Relaxed structures from a DFT study of Mo on Zr's site in Pb2ZrTiO6 (R3m)

They can include metastable forms and reference structures, such as a clean host or a free molecule. Learned potentials proposed many of the starting structures, and made any amorphous part.

A periodic cell (MoO36Pb12Ti6Zr5, charge -4), relaxed in HSE06:
60
Lattice="5.7339 -6.621 -4.7477 -2.867 8.2762 -4.7477 5.7339 6.621 4.7477" pbc="T T T"
O 4.291 2.397 -7.579
Ti 2.895 1.671 -6.233
O 7.126 5.713 -5.371
O 2.99 3.29 -5.32
O 1.443 5.549 -5.344
O 4.369 5.704 -5.331
O 5.494 -1.62 -5.196
O 4.29 0.866 -5.242
O -0.027 7.72 -4.878
Pb 2.929 -1.726 -4.748
Pb 5.692 3.327 -4.725
Zr 8.585 5.044 -3.96
Zr 2.848 4.989 -3.861
Zr 5.721 0.014 -3.844
O 7.227 -0.957 -2.851
O 7.15 4.027 -2.919
O 8.688 6.686 -2.86
O 7.262 9.087 -2.857
O 1.289 4.154 -2.841
O 4.447 4.198 -2.843
O 2.835 6.657 -2.82
O 1.462 8.963 -2.788
O 4.247 9.07 -2.803
O 4.21 -0.765 -2.652
O 5.662 1.745 -2.745
Pb 6.103 -3.484 -2.522
Pb 8.654 1.96 -2.479
Pb -0.01 6.913 -2.5
Pb 5.665 6.765 -2.361
Pb 2.901 1.498 -2.326
Ti 2.884 -1.868 -1.46
Ti 8.568 -1.564 -1.471
Ti 0.013 3.427 -1.462
Ti 5.754 3.429 -1.473
Ti 2.807 8.285 -1.522
O 7.215 2.549 -0.572
O 9.971 2.524 -0.595
O 5.922 5.106 -0.586
O 7.171 7.526 -0.569
O 2.76 9.849 -0.558
O 4.342 12.117 -0.611
O 8.603 -0.055 -0.548
O 1.426 7.427 -0.456
O 4.323 7.464 -0.545
O 1.32 2.785 -0.432
O 4.433 2.87 -0.396
Pb 5.297 0.175 -0.224
Pb 0.391 0.187 -0.105
Pb 2.888 4.876 0.005
Pb 5.719 9.949 -0.002
Mo 2.898 1.566 0.512
Zr 8.595 1.604 0.872
Zr 5.785 6.639 0.933
O 2.87 3.282 1.761
O 8.642 3.421 1.785
O 4.254 5.652 1.843
O 4.27 10.595 1.818
O 7.257 5.822 2.042
O 5.735 8.348 1.976
Pb 5.309 3.138 2.172

A periodic cell (MoO36Pb12Ti6Zr5, charge +2), relaxed in DD-RSH-CAM:
60
Lattice="5.7339 -6.621 -4.7477 -2.867 8.2762 -4.7477 5.7339 6.621 4.7477" pbc="T T T"
O 4.395 2.516 -7.831
Ti 2.766 1.599 -6.165
O 4.293 0.845 -5.354
O 4.313 5.805 -5.351
O 5.744 -1.676 -5.33
O 2.882 3.288 -5.337
O 1.427 5.826 -5.324
O 7.139 5.809 -5.33
Pb 2.894 -1.662 -4.709
Pb 0.003 3.332 -4.694
Pb 5.725 3.304 -4.743
Zr 5.752 0.011 -3.86
Zr 2.87 4.973 -3.87
Zr 8.593 4.982 -3.873
O 1.346 9.141 -3.065
O 4.228 -0.872 -2.878
O 7.254 -0.942 -2.888
O 5.738 1.757 -2.877
O 1.342 4.101 -2.883
O 4.387 4.127 -2.87
O 2.858 6.755 -2.891
O 8.612 6.753 -2.886
O 4.157 9.087 -2.865
O 7.304 9.069 -2.867
O 7.088 4.109 -2.847
Pb 5.687 -3.259 -2.394
Pb 2.883 1.671 -2.415
Pb 8.614 1.842 -2.396
Pb -0.009 6.548 -2.377
Pb 5.742 6.451 -2.406
Ti 2.873 -1.621 -1.472
Ti 0.024 3.283 -1.46
Ti 5.721 3.283 -1.468
Ti 8.601 -1.543 -1.442
Ti 2.966 8.222 -1.433
O 2.865 0.066 -0.589
O 4.254 2.44 -0.584
O 1.475 2.459 -0.581
O 7.147 2.49 -0.556
O 5.707 4.94 -0.567
O 1.453 7.442 -0.607
O 2.839 9.905 -0.582
O 4.319 12.433 -0.556
O 8.585 -0.002 -0.521
O 10.045 2.489 -0.55
O 4.282 7.414 -0.527
O 7.166 7.417 -0.525
Pb 5.805 -0.021 -0.038
Pb 11.419 -0.019 -0.023
Pb 2.842 5.011 -0.043
Mo 2.878 1.64 0.828
Zr 8.61 1.655 0.955
Zr 5.717 6.59 0.951
O 2.864 3.195 1.668
O 8.603 3.408 1.904
O 4.192 5.664 1.886
O 7.232 5.715 1.901
O 5.716 8.358 1.896
O 4.349 10.686 1.883
Pb 5.813 3.334 2.365

A periodic cell (MoO36Pb12Ti6Zr5, charge +1, net moment 1 μB), relaxed in DD-RSH-CAM:
60
Lattice="5.7339 -6.621 -4.7477 -2.867 8.2762 -4.7477 5.7339 6.621 4.7477" pbc="T T T"
O 4.205 2.55 -7.719
Ti 2.884 1.647 -6.198
O 5.769 -1.683 -5.328
O 4.296 0.853 -5.33
O 2.832 3.304 -5.298
O 1.373 5.832 -5.273
O 4.254 5.825 -5.333
O 7.075 5.771 -5.305
Pb 5.88 3.327 -4.767
Pb 0.162 3.305 -4.741
Zr 5.709 0.014 -3.863
Zr 2.945 4.962 -3.85
Zr 8.685 4.962 -3.893
O 1.272 9.137 -3.023
O 4.193 -0.855 -2.854
O 7.208 -0.913 -2.889
O 5.796 1.748 -2.854
O 1.361 4.146 -2.881
O 7.133 4.101 -2.894
O 8.562 6.716 -2.885
O 2.802 6.774 -2.891
O 7.218 9.036 -2.855
O 4.116 9.113 -2.888
O 4.418 4.112 -2.834
Pb 5.905 -3.329 -2.449
Pb 2.706 1.574 -2.425
Pb 8.456 1.812 -2.406
Pb 0.17 6.54 -2.412
Pb 5.997 6.518 -2.438
Ti 2.923 -1.65 -1.471
Ti 8.635 -1.593 -1.467
Ti -0.034 3.295 -1.486
Ti 5.646 3.295 -1.46
Ti 2.998 8.21 -1.447
O 2.754 0.033 -0.558
O 1.456 2.465 -0.574
O 7.148 2.491 -0.576
O 10.05 2.466 -0.553
O 5.788 4.964 -0.562
O 7.207 7.442 -0.562
O 1.442 7.467 -0.613
O 2.798 9.91 -0.609
O 4.277 12.419 -0.587
O 8.494 -0.026 -0.529
O 4.268 2.529 -0.499
O 4.309 7.473 -0.518
Pb 5.885 -0.061 -0.082
Pb 0.071 0.02 0.004
Pb 2.772 4.884 0.003
Pb 8.533 4.97 0.029
Mo 2.865 1.631 0.838
Zr 8.623 1.662 0.918
Zr 5.674 6.581 0.914
O 2.679 3.292 1.761
O 8.507 3.412 1.893
O 4.183 5.683 1.905
O 7.232 5.775 1.865
O 5.84 8.362 1.87
O 4.387 10.653 1.893
Pb 5.863 3.293 2.325

A periodic cell (MoO36Pb12Ti6Zr5, net moment 2 μB), relaxed in DD-RSH-CAM:
60
Lattice="5.7339 -6.621 -4.7477 -2.867 8.2762 -4.7477 5.7339 6.621 4.7477" pbc="T T T"
O 4.165 2.453 -7.618
Ti 2.937 1.677 -6.233
O 5.773 -1.703 -5.297
O 4.299 0.834 -5.304
O 2.816 3.298 -5.288
O 1.366 5.833 -5.258
O 4.286 5.769 -5.332
O 7.09 5.764 -5.33
Pb 5.882 3.363 -4.77
Pb 0.172 3.287 -4.747
Zr 5.707 0.01 -3.851
Zr 8.698 4.966 -3.894
Zr 2.936 4.966 -3.841
O 1.327 9.007 -2.961
O 7.214 -0.95 -2.89
O 5.808 1.741 -2.851
O 1.372 4.101 -2.877
O 7.136 4.098 -2.919
O 2.807 6.749 -2.875
O 8.535 6.696 -2.881
O 7.191 9.033 -2.856
O 4.123 9.125 -2.891
O 4.193 -0.853 -2.845
O 4.409 4.094 -2.834
Pb 2.649 1.546 -2.46
Pb 5.958 -3.331 -2.449
Pb 8.509 1.821 -2.399
Pb 6.012 6.571 -2.439
Pb 0.165 6.753 -2.432
Ti 2.924 -1.672 -1.484
Ti 8.618 -1.581 -1.456
Ti -0.02 3.335 -1.483
Ti 5.656 3.285 -1.482
Ti 2.952 8.236 -1.473
O 2.761 0.025 -0.567
O 1.417 2.442 -0.57
O 7.19 2.509 -0.592
O 10.044 2.46 -0.567
O 5.796 4.966 -0.577
O 1.442 7.444 -0.584
O 7.191 7.447 -0.577
O 2.78 9.919 -0.616
O 4.271 12.418 -0.601
O 8.536 -0.025 -0.536
O 4.366 2.488 -0.481
O 4.281 7.49 -0.535
Pb 5.734 0.045 0.003
Pb 0.068 0.059 0.022
Pb 2.774 4.901 0.019
Pb 8.52 4.981 0.01
Mo 2.874 1.643 0.795
Zr 8.613 1.68 0.904
Zr 5.669 6.582 0.872
O 2.715 3.275 1.779
O 7.236 5.795 1.847
O 8.518 3.43 1.887
O 4.18 5.678 1.88
O 5.845 8.345 1.85
O 4.376 10.632 1.886
Pb 5.786 3.292 2.337

A periodic cell (MoO36Pb12Ti6Zr5, charge -1, net moment 3 μB), relaxed in DD-RSH-CAM:
60
Lattice="5.7339 -6.621 -4.7477 -2.867 8.2762 -4.7477 5.7339 6.621 4.7477" pbc="T T T"
O 4.17 2.441 -7.603
Ti 2.936 1.687 -6.242
O 5.747 -1.692 -5.283
O 4.288 0.849 -5.307
O 2.819 3.296 -5.295
O 1.382 5.797 -5.277
O 4.293 5.769 -5.309
O 7.124 5.774 -5.322
Pb 5.865 3.354 -4.751
Pb 5.765 -6.556 -4.713
Pb 0.14 3.284 -4.744
Pb 2.796 8.324 -4.709
Zr 5.702 0.012 -3.862
Zr 8.694 4.971 -3.878
Zr 2.918 4.958 -3.84
O 4.194 -0.873 -2.865
O 7.206 -0.897 -2.879
O 5.788 1.756 -2.866
O 1.363 4.079 -2.88
O 7.124 4.107 -2.92
O 2.825 6.712 -2.862
O 8.54 6.708 -2.887
O 1.442 8.959 -2.881
O 7.201 9.031 -2.887
O 4.155 9.102 -2.886
O 4.408 4.082 -2.847
Pb 0.179 6.882 -2.471
Pb 5.988 -3.319 -2.442
Pb 2.637 1.533 -2.424
Pb 8.532 1.732 -2.385
Pb 5.96 6.594 -2.428
Pb 2.851 11.536 -2.401
Ti 2.911 -1.692 -1.484
Ti 8.627 -1.646 -1.485
Ti 5.663 3.282 -1.491
Ti -0.02 3.365 -1.481
Ti 2.911 8.269 -1.491
O 2.823 -0.044 -0.569
O 8.576 -0.025 -0.574
O 1.391 2.492 -0.568
O 7.185 2.492 -0.605
O 10.032 2.463 -0.586
O 5.787 4.966 -0.591
O 1.431 7.457 -0.57
O 4.28 7.489 -0.559
O 7.18 7.453 -0.592
O 2.801 9.931 -0.598
O 4.277 12.391 -0.609
O 4.368 2.498 -0.49
Pb 2.783 4.871 0.049
Pb 8.546 4.966 0.024
Mo 2.853 1.652 0.758
Zr 8.597 1.66 0.881
Zr 5.675 6.591 0.852
O 7.246 5.799 1.838
O 5.84 8.34 1.844
O 2.749 3.401 1.877
O 8.53 3.419 1.853
O 4.197 5.704 1.877
O 4.383 10.639 1.877

A periodic cell (MoO36Pb12Ti6Zr5, charge -2, net moment 2 μB), relaxed in DD-RSH-CAM:
60
Lattice="5.7339 -6.621 -4.7477 -2.867 8.2762 -4.7477 5.7339 6.621 4.7477" pbc="T T T"
O 4.198 2.432 -7.604
Ti 2.895 1.664 -6.247
O 5.691 -1.702 -5.287
O 4.259 0.833 -5.309
O 2.857 3.305 -5.327
O 1.409 5.782 -5.319
O 4.306 5.767 -5.317
O 7.15 5.786 -5.32
Pb 2.866 -1.63 -4.708
Pb 0.009 3.31 -4.717
Pb 5.783 3.301 -4.718
Pb -2.799 8.298 -4.697
Zr 5.738 -0.006 -3.87
Zr 2.863 4.968 -3.868
Zr 8.623 4.967 -3.857
O 4.186 -0.879 -2.875
O 7.23 -0.892 -2.864
O 5.694 1.743 -2.882
O 1.352 4.059 -2.887
O 4.368 4.076 -2.877
O 7.093 4.057 -2.896
O 2.84 6.699 -2.884
O 8.597 6.722 -2.892
O 1.439 9.01 -2.909
O 4.256 9.045 -2.928
O 7.238 9.039 -2.891
Pb 5.911 -3.349 -2.415
Pb 2.871 1.663 -2.372
Pb 8.615 1.652 -2.381
Pb 5.725 6.7 -2.351
Pb 0.094 6.896 -2.416
Pb 2.81 11.561 -2.375
Ti 2.882 -1.666 -1.498
Ti 8.613 -1.676 -1.492
Ti 5.734 3.311 -1.491
Ti 0 3.352 -1.481
Ti 2.871 8.311 -1.547
O 2.85 -0.031 -0.574
O 8.613 -0.015 -0.614
O 1.39 2.509 -0.572
O 4.325 2.488 -0.565
O 7.164 2.452 -0.615
O 10.023 2.463 -0.617
O 5.777 4.921 -0.578
O 4.385 7.362 -0.555
O 7.199 7.437 -0.585
O 2.841 9.993 -0.584
O 4.293 12.413 -0.594
O 1.336 7.399 -0.526
Pb 5.656 0.07 0.046
Pb 2.868 4.952 0.059
Mo 2.848 1.673 0.763
Zr 8.623 1.663 0.866
Zr 5.724 6.625 0.879
O 8.58 3.401 1.846
O 4.378 10.665 1.85
O 2.813 3.422 1.888
O 4.222 5.711 1.873
O 7.261 5.735 1.859
O 5.752 8.357 1.857

A periodic cell (MoO36Pb12Ti6Zr5, charge -3, net moment 1 μB), relaxed in DD-RSH-CAM:
60
Lattice="5.7339 -6.621 -4.7477 -2.867 8.2762 -4.7477 5.7339 6.621 4.7477" pbc="T T T"
Pb 2.879 1.696 -9.457
O 4.166 2.413 -7.58
Ti 2.881 1.702 -6.271
O 5.729 -1.642 -5.38
O 4.269 0.807 -5.348
O 2.805 3.262 -5.328
O 4.257 5.636 -5.298
O 7.219 5.623 -5.322
O 1.398 5.754 -5.34
Pb 5.737 3.491 -4.769
Pb 2.886 -1.656 -4.703
Pb 0.022 3.3 -4.735
Zr 5.727 0.024 -3.893
Zr 2.835 5.046 -3.89
Zr 8.634 4.967 -3.904
O 4.225 -0.894 -2.911
O 7.201 -0.891 -2.927
O 5.692 1.718 -2.871
O 1.36 4.027 -2.905
O 4.285 4.037 -2.921
O 7.148 4.046 -2.937
O 2.815 6.717 -2.853
O 8.619 6.695 -2.921
O 4.243 8.997 -2.887
O 7.243 9.003 -2.898
O 1.539 9.083 -2.871
Pb 5.888 -3.286 -2.395
Pb 2.967 1.83 -2.389
Pb 5.744 6.71 -2.372
Pb -0.029 6.794 -2.413
Pb 8.591 1.691 -2.341
Ti 5.748 3.359 -1.56
Ti 2.856 -1.666 -1.495
Ti 8.611 -1.618 -1.55
Ti 0.005 3.337 -1.516
Ti 2.856 8.27 -1.497
O 8.705 0.035 -0.583
O 7.225 2.366 -0.552
O 1.391 2.506 -0.571
O 10.059 2.506 -0.594
O 5.737 5.033 -0.607
O 1.409 7.482 -0.598
O 4.291 7.453 -0.607
O 7.153 7.453 -0.625
O 2.921 9.888 -0.597
O 4.328 12.383 -0.61
O 2.864 -0.093 -0.541
O 4.254 2.398 -0.528
Pb 5.639 0.234 -0.003
Pb 2.899 4.871 0.053
Mo 2.826 1.615 0.765
Zr 8.587 1.661 0.876
Zr 5.768 6.615 0.864
O 2.84 3.381 1.844
O 8.622 3.407 1.834
O 4.293 5.676 1.814
O 7.275 5.737 1.84
O 5.723 8.361 1.848
O 4.42 10.689 1.84
Pb 5.545 3.257 2.325
